Relaxed structures: Ge6SiC

Biaxial strain was applied to Ge6SiC in the (0001) plane. Positive strain is tensile. The atoms and the rest of the lattice relaxed, so that the only stress is the imposed one.

Ge6SiC (P3m1), relaxed in HSE06 (our DFT code):
{"group": "P3m1", "cell": {"a": 3.812, "c": 12.557}, "sites": [["C", "1a", 0, 0, 0.9106], ["Ge", "1a", 0, 0, 0.0689], ["Ge", "1a", 0, 0, 0.4099], ["Ge", "1b", "1/3", "2/3", 0.1425], ["Ge", "1b", "1/3", "2/3", 0.337], ["Ge", "1c", "2/3", "1/3", 0.6669], ["Ge", "1c", "2/3", "1/3", 0.8641], ["Si", "1a", 0, 0, 0.6001]]}

Ge6SiC (P3m1), relaxed in HISS (our DFT code):
{"group": "P3m1", "cell": {"a": 3.785, "c": 12.468}, "sites": [["C", "1a", 0, 0, 0.911], ["Ge", "1a", 0, 0, 0.0696], ["Ge", "1a", 0, 0, 0.4094], ["Ge", "1b", "1/3", "2/3", 0.1425], ["Ge", "1b", "1/3", "2/3", 0.337], ["Ge", "1c", "2/3", "1/3", 0.6669], ["Ge", "1c", "2/3", "1/3", 0.8636], ["Si", "1a", 0, 0, 0.5999]]}

Ge6SiC (P3m1), relaxed in LDA (CP2K):
{"group": "P3m1", "cell": {"a": 3.752, "c": 12.37}, "sites": [["C", "1a", 0, 0, 0.9105], ["Ge", "1a", 0, 0, 0.0684], ["Ge", "1a", 0, 0, 0.4096], ["Ge", "1b", "1/3", "2/3", 0.1423], ["Ge", "1b", "1/3", "2/3", 0.3365], ["Ge", "1c", "2/3", "1/3", 0.6679], ["Ge", "1c", "2/3", "1/3", 0.8645], ["Si", "1a", 0, 0, 0.6002]]}

Ge6SiC (P3m1), -1.5% biaxial strain in the (0001) plane, relaxed in r2SCAN (our DFT code):
{"group": "P3m1", "cell": {"a": 3.756, "c": 12.605}, "sites": [["C", "1a", 0, 0, 0.9101], ["Ge", "1a", 0, 0, 0.0676], ["Ge", "1a", 0, 0, 0.4108], ["Ge", "1b", "1/3", "2/3", 0.1433], ["Ge", "1b", "1/3", "2/3", 0.3359], ["Ge", "1c", "2/3", "1/3", 0.6682], ["Ge", "1c", "2/3", "1/3", 0.8642], ["Si", "1a", 0, 0, 0.5998]]}

Ge6SiC (P3m1), -1.5% biaxial strain in the (0001) plane, relaxed in PBEsol (our DFT code):
{"group": "P3m1", "cell": {"a": 3.745, "c": 12.627}, "sites": [["C", "1a", 0, 0, 0.9094], ["Ge", "1a", 0, 0, 0.0664], ["Ge", "1a", 0, 0, 0.4116], ["Ge", "1b", "1/3", "2/3", 0.1434], ["Ge", "1b", "1/3", "2/3", 0.3355], ["Ge", "1c", "2/3", "1/3", 0.6691], ["Ge", "1c", "2/3", "1/3", 0.8648], ["Si", "1a", 0, 0, 0.5999]]}

Ge6SiC (P3m1), -1.5% biaxial strain in the (0001) plane, relaxed in HSE06 (our DFT code):
{"group": "P3m1", "cell": {"a": 3.755, "c": 12.621}, "sites": [["C", "1a", 0, 0, 0.9104], ["Ge", "1a", 0, 0, 0.068], ["Ge", "1a", 0, 0, 0.4107], ["Ge", "1b", "1/3", "2/3", 0.1431], ["Ge", "1b", "1/3", "2/3", 0.336], ["Ge", "1c", "2/3", "1/3", 0.6682], ["Ge", "1c", "2/3", "1/3", 0.864], ["Si", "1a", 0, 0, 0.5996]]}

Ge6SiC (P3m1), -1.5% biaxial strain in the (0001) plane, relaxed in HISS (our DFT code):
{"group": "P3m1", "cell": {"a": 3.728, "c": 12.529}, "sites": [["C", "1a", 0, 0, 0.9108], ["Ge", "1a", 0, 0, 0.0686], ["Ge", "1a", 0, 0, 0.4102], ["Ge", "1b", "1/3", "2/3", 0.1431], ["Ge", "1b", "1/3", "2/3", 0.3361], ["Ge", "1c", "2/3", "1/3", 0.6681], ["Ge", "1c", "2/3", "1/3", 0.8636], ["Si", "1a", 0, 0, 0.5994]]}

Ge6SiC (P3m1), -0.75% biaxial strain in the (0001) plane, relaxed in r2SCAN (our DFT code):
{"group": "P3m1", "cell": {"a": 3.784, "c": 12.574}, "sites": [["C", "1a", 0, 0, 0.9102], ["Ge", "1a", 0, 0, 0.0681], ["Ge", "1a", 0, 0, 0.4104], ["Ge", "1b", "1/3", "2/3", 0.143], ["Ge", "1b", "1/3", "2/3", 0.3364], ["Ge", "1c", "2/3", "1/3", 0.6676], ["Ge", "1c", "2/3", "1/3", 0.8643], ["Si", "1a", 0, 0, 0.6]]}

Ge6SiC (P3m1), -0.75% biaxial strain in the (0001) plane, relaxed in PBEsol (our DFT code):
{"group": "P3m1", "cell": {"a": 3.774, "c": 12.591}, "sites": [["C", "1a", 0, 0, 0.9095], ["Ge", "1a", 0, 0, 0.0669], ["Ge", "1a", 0, 0, 0.4111], ["Ge", "1b", "1/3", "2/3", 0.143], ["Ge", "1b", "1/3", "2/3", 0.336], ["Ge", "1c", "2/3", "1/3", 0.6684], ["Ge", "1c", "2/3", "1/3", 0.8648], ["Si", "1a", 0, 0, 0.6002]]}

Ge6SiC (P3m1), -0.75% biaxial strain in the (0001) plane, relaxed in HSE06 (our DFT code):
{"group": "P3m1", "cell": {"a": 3.783, "c": 12.589}, "sites": [["C", "1a", 0, 0, 0.9105], ["Ge", "1a", 0, 0, 0.0685], ["Ge", "1a", 0, 0, 0.4103], ["Ge", "1b", "1/3", "2/3", 0.1428], ["Ge", "1b", "1/3", "2/3", 0.3365], ["Ge", "1c", "2/3", "1/3", 0.6675], ["Ge", "1c", "2/3", "1/3", 0.864], ["Si", "1a", 0, 0, 0.5999]]}

Ge6SiC (P3m1), -0.75% biaxial strain in the (0001) plane, relaxed in HISS (our DFT code):
{"group": "P3m1", "cell": {"a": 3.756, "c": 12.498}, "sites": [["C", "1a", 0, 0, 0.9109], ["Ge", "1a", 0, 0, 0.0691], ["Ge", "1a", 0, 0, 0.4098], ["Ge", "1b", "1/3", "2/3", 0.1428], ["Ge", "1b", "1/3", "2/3", 0.3366], ["Ge", "1c", "2/3", "1/3", 0.6675], ["Ge", "1c", "2/3", "1/3", 0.8636], ["Si", "1a", 0, 0, 0.5997]]}

Ge6SiC (P3m1), +0.75% biaxial strain in the (0001) plane, relaxed in r2SCAN (our DFT code):
{"group": "P3m1", "cell": {"a": 3.842, "c": 12.514}, "sites": [["C", "1a", 0, 0, 0.9105], ["Ge", "1a", 0, 0, 0.069], ["Ge", "1a", 0, 0, 0.4097], ["Ge", "1b", "1/3", "2/3", 0.1424], ["Ge", "1b", "1/3", "2/3", 0.3373], ["Ge", "1c", "2/3", "1/3", 0.6664], ["Ge", "1c", "2/3", "1/3", 0.8643], ["Si", "1a", 0, 0, 0.6005]]}

Ge6SiC (P3m1), +0.75% biaxial strain in the (0001) plane, relaxed in PBEsol (our DFT code):
{"group": "P3m1", "cell": {"a": 3.831, "c": 12.521}, "sites": [["C", "1a", 0, 0, 0.9097], ["Ge", "1a", 0, 0, 0.0679], ["Ge", "1a", 0, 0, 0.4103], ["Ge", "1b", "1/3", "2/3", 0.1424], ["Ge", "1b", "1/3", "2/3", 0.337], ["Ge", "1c", "2/3", "1/3", 0.6671], ["Ge", "1c", "2/3", "1/3", 0.8649], ["Si", "1a", 0, 0, 0.6007]]}

Ge6SiC (P3m1), +0.75% biaxial strain in the (0001) plane, relaxed in HSE06 (our DFT code):
{"group": "P3m1", "cell": {"a": 3.84, "c": 12.527}, "sites": [["C", "1a", 0, 0, 0.9107], ["Ge", "1a", 0, 0, 0.0693], ["Ge", "1a", 0, 0, 0.4095], ["Ge", "1b", "1/3", "2/3", 0.1422], ["Ge", "1b", "1/3", "2/3", 0.3375], ["Ge", "1c", "2/3", "1/3", 0.6663], ["Ge", "1c", "2/3", "1/3", 0.8641], ["Si", "1a", 0, 0, 0.6004]]}

Ge6SiC (P3m1), +0.75% biaxial strain in the (0001) plane, relaxed in HISS (our DFT code):
{"group": "P3m1", "cell": {"a": 3.813, "c": 12.44}, "sites": [["C", "1a", 0, 0, 0.9111], ["Ge", "1a", 0, 0, 0.07], ["Ge", "1a", 0, 0, 0.409], ["Ge", "1b", "1/3", "2/3", 0.1422], ["Ge", "1b", "1/3", "2/3", 0.3375], ["Ge", "1c", "2/3", "1/3", 0.6663], ["Ge", "1c", "2/3", "1/3", 0.8636], ["Si", "1a", 0, 0, 0.6002]]}

Ge6SiC (P3m1), +1.5% biaxial strain in the (0001) plane, relaxed in r2SCAN (our DFT code):
{"group": "P3m1", "cell": {"a": 3.87, "c": 12.488}, "sites": [["C", "1a", 0, 0, 0.9106], ["Ge", "1a", 0, 0, 0.0694], ["Ge", "1a", 0, 0, 0.4093], ["Ge", "1b", "1/3", "2/3", 0.1421], ["Ge", "1b", "1/3", "2/3", 0.3378], ["Ge", "1c", "2/3", "1/3", 0.6658], ["Ge", "1c", "2/3", "1/3", 0.8643], ["Si", "1a", 0, 0, 0.6008]]}

Ge6SiC (P3m1), +1.5% biaxial strain in the (0001) plane, relaxed in PBEsol (our DFT code):
{"group": "P3m1", "cell": {"a": 3.859, "c": 12.49}, "sites": [["C", "1a", 0, 0, 0.9098], ["Ge", "1a", 0, 0, 0.0684], ["Ge", "1a", 0, 0, 0.4098], ["Ge", "1b", "1/3", "2/3", 0.1421], ["Ge", "1b", "1/3", "2/3", 0.3375], ["Ge", "1c", "2/3", "1/3", 0.6665], ["Ge", "1c", "2/3", "1/3", 0.8649], ["Si", "1a", 0, 0, 0.601]]}

Ge6SiC (P3m1), +1.5% biaxial strain in the (0001) plane, relaxed in HSE06 (our DFT code):
{"group": "P3m1", "cell": {"a": 3.869, "c": 12.498}, "sites": [["C", "1a", 0, 0, 0.9108], ["Ge", "1a", 0, 0, 0.0697], ["Ge", "1a", 0, 0, 0.4091], ["Ge", "1b", "1/3", "2/3", 0.1419], ["Ge", "1b", "1/3", "2/3", 0.3379], ["Ge", "1c", "2/3", "1/3", 0.6658], ["Ge", "1c", "2/3", "1/3", 0.8642], ["Si", "1a", 0, 0, 0.6007]]}

Ge6SiC (P3m1), +1.5% biaxial strain in the (0001) plane, relaxed in HISS (our DFT code):
{"group": "P3m1", "cell": {"a": 3.841, "c": 12.412}, "sites": [["C", "1a", 0, 0, 0.9112], ["Ge", "1a", 0, 0, 0.0705], ["Ge", "1a", 0, 0, 0.4087], ["Ge", "1b", "1/3", "2/3", 0.1419], ["Ge", "1b", "1/3", "2/3", 0.3379], ["Ge", "1c", "2/3", "1/3", 0.6657], ["Ge", "1c", "2/3", "1/3", 0.8636], ["Si", "1a", 0, 0, 0.6005]]}

Ge6SiC (P3m1), +1.5% biaxial strain in the (0001) plane, relaxed in LDA (CP2K):
{"group": "P3m1", "cell": {"a": 3.809, "c": 12.31}, "sites": [["C", "1a", 0, 0, 0.9107], ["Ge", "1a", 0, 0, 0.0691], ["Ge", "1a", 0, 0, 0.409], ["Ge", "1b", "1/3", "2/3", 0.1417], ["Ge", "1b", "1/3", "2/3", 0.3374], ["Ge", "1c", "2/3", "1/3", 0.6667], ["Ge", "1c", "2/3", "1/3", 0.8646], ["Si", "1a", 0, 0, 0.6008]]}

Ge6SiC (P3m1), +1.5% biaxial strain in the (0001) plane, other dimensions held, relaxed in r2SCAN (our DFT code):
{"group": "P3m1", "cell": {"a": 3.87, "c": 12.544}, "sites": [["C", "1a", 0, 0, 0.9108], ["Ge", "1a", 0, 0, 0.0692], ["Ge", "1a", 0, 0, 0.4094], ["Ge", "1b", "1/3", "2/3", 0.1422], ["Ge", "1b", "1/3", "2/3", 0.3376], ["Ge", "1c", "2/3", "1/3", 0.666], ["Ge", "1c", "2/3", "1/3", 0.8643], ["Si", "1a", 0, 0, 0.6006]]}

Ge6SiC (P3m1), +1.5% biaxial strain in the (0001) plane, other dimensions held, relaxed in PBEsol (our DFT code):
{"group": "P3m1", "cell": {"a": 3.859, "c": 12.556}, "sites": [["C", "1a", 0, 0, 0.9101], ["Ge", "1a", 0, 0, 0.0682], ["Ge", "1a", 0, 0, 0.41], ["Ge", "1b", "1/3", "2/3", 0.1421], ["Ge", "1b", "1/3", "2/3", 0.3373], ["Ge", "1c", "2/3", "1/3", 0.6666], ["Ge", "1c", "2/3", "1/3", 0.8649], ["Si", "1a", 0, 0, 0.6008]]}

Ge6SiC (P3m1), +1.5% biaxial strain in the (0001) plane, other dimensions held, relaxed in HSE06 (our DFT code):
{"group": "P3m1", "cell": {"a": 3.869, "c": 12.557}, "sites": [["C", "1a", 0, 0, 0.911], ["Ge", "1a", 0, 0, 0.0695], ["Ge", "1a", 0, 0, 0.4092], ["Ge", "1b", "1/3", "2/3", 0.1419], ["Ge", "1b", "1/3", "2/3", 0.3377], ["Ge", "1c", "2/3", "1/3", 0.6659], ["Ge", "1c", "2/3", "1/3", 0.8642], ["Si", "1a", 0, 0, 0.6005]]}

Ge6SiC (P3m1), +1.5% biaxial strain in the (0001) plane, other dimensions held, relaxed in HISS (our DFT code):
{"group": "P3m1", "cell": {"a": 3.841, "c": 12.47}, "sites": [["C", "1a", 0, 0, 0.9115], ["Ge", "1a", 0, 0, 0.0703], ["Ge", "1a", 0, 0, 0.4088], ["Ge", "1b", "1/3", "2/3", 0.142], ["Ge", "1b", "1/3", "2/3", 0.3377], ["Ge", "1c", "2/3", "1/3", 0.6658], ["Ge", "1c", "2/3", "1/3", 0.8636], ["Si", "1a", 0, 0, 0.6003]]}
